Relaxed structures: ZnAuAlO4

Hydrostatic pressure was applied to ZnAuAlO4. The atoms and the lattice relaxed at each pressure.

ZnAuAlO4 (R3m), at 4 GPa, relaxed in PBEsol (VASP):
{"group": "R3m", "cell": {"a": 3.299, "c": 24.74}, "sites": [["Al", "3a", 0, 0, 0.2131], ["Au", "3a", 0, 0, 0.9969], ["O", "3a", 0, 0, 0.1378], ["O", "3a", 0, 0, 0.2894], ["O", "3a", 0, 0, 0.7021], ["O", "3a", 0, 0, 0.8792], ["Zn", "3a", 0, 0, 0.7816]]}

ZnAuAlO4 (R3m), at 8 GPa, relaxed in PBEsol (VASP):
{"group": "R3m", "cell": {"a": 3.279, "c": 24.565}, "sites": [["Al", "3a", 0, 0, 0.2131], ["Au", "3a", 0, 0, 0.997], ["O", "3a", 0, 0, 0.1376], ["O", "3a", 0, 0, 0.2893], ["O", "3a", 0, 0, 0.7023], ["O", "3a", 0, 0, 0.8792], ["Zn", "3a", 0, 0, 0.7816]]}

ZnAuAlO4 (R3m), at 16 GPa, relaxed in PBEsol (VASP):
{"group": "R3m", "cell": {"a": 3.243, "c": 24.256}, "sites": [["Al", "3a", 0, 0, 0.213], ["Au", "3a", 0, 0, 0.9971], ["O", "3a", 0, 0, 0.1373], ["O", "3a", 0, 0, 0.2892], ["O", "3a", 0, 0, 0.7025], ["O", "3a", 0, 0, 0.8792], ["Zn", "3a", 0, 0, 0.7817]]}
